Relaxed structures: Na2Mg2AsSb

In Na2Mg2AsSb, every Na atom was replaced by K or Rb. Each began in the structure of Na2Mg2AsSb, and the atoms and the lattice relaxed within its symmetry.

Na2Mg2AsSb (P4mm), relaxed in r2SCAN (VASP):
{"group": "P4mm", "cell": {"a": 4.516, "c": 7.378}, "sites": [["As", "1b", 0.5, 0.5, 0.8616], ["Mg", "2c", 0, 0.5, 0.6575], ["Na", "1a", 0, 0, 0.0025], ["Na", "1b", 0.5, 0.5, 0.2742], ["Sb", "1a", 0, 0, 0.4209]]}

Na2Mg2AsSb (P4mm), relaxed in optPBE-vdW (VASP):
{"group": "P4mm", "cell": {"a": 4.535, "c": 7.448}, "sites": [["As", "1b", 0.5, 0.5, 0.8646], ["Mg", "2c", 0, 0.5, 0.6571], ["Na", "1a", 0, 0, 0.002], ["Na", "1b", 0.5, 0.5, 0.2749], ["Sb", "1a", 0, 0, 0.4185]]}

K2Mg2AsSb (P4mm), relaxed in r2SCAN (VASP):
{"group": "P4mm", "cell": {"a": 4.681, "c": 8.033}, "sites": [["As", "1b", 0.5, 0.5, 0.8359], ["K", "1a", 0, 0, 0.9958], ["K", "1b", 0.5, 0.5, 0.2847], ["Mg", "2c", 0, 0.5, 0.6557], ["Sb", "1a", 0, 0, 0.4465]]}

K2Mg2AsSb (P4mm), relaxed in PBEsol (Quantum ESPRESSO):
{"group": "P4mm", "cell": {"a": 4.642, "c": 7.961}, "sites": [["As", "1b", 0.5, 0.5, 0.84], ["K", "1a", 0, 0, 0.9953], ["K", "1b", 0.5, 0.5, 0.2856], ["Mg", "2c", 0, 0.5, 0.6553], ["Sb", "1a", 0, 0, 0.4427]]}

K2Mg2AsSb (P4mm), relaxed in optPBE-vdW (VASP):
{"group": "P4mm", "cell": {"a": 4.702, "c": 8.078}, "sites": [["As", "1b", 0.5, 0.5, 0.8396], ["K", "1a", 0, 0, 0.9967], ["K", "1b", 0.5, 0.5, 0.2831], ["Mg", "2c", 0, 0.5, 0.6555], ["Sb", "1a", 0, 0, 0.4438]]}

Rb2Mg2AsSb (P4mm), relaxed in r2SCAN (VASP):
{"group": "P4mm", "cell": {"a": 4.744, "c": 8.372}, "sites": [["As", "1b", 0.5, 0.5, 0.8252], ["Mg", "2c", 0, 0.5, 0.6552], ["Rb", "1a", 0, 0, 0.996], ["Rb", "1b", 0.5, 0.5, 0.2847], ["Sb", "1a", 0, 0, 0.4579]]}

Rb2Mg2AsSb (P4mm), relaxed in optPBE-vdW (VASP):
{"group": "P4mm", "cell": {"a": 4.767, "c": 8.407}, "sites": [["As", "1b", 0.5, 0.5, 0.8289], ["Mg", "2c", 0, 0.5, 0.6551], ["Rb", "1a", 0, 0, 0.997], ["Rb", "1b", 0.5, 0.5, 0.2832], ["Sb", "1a", 0, 0, 0.4551]]}
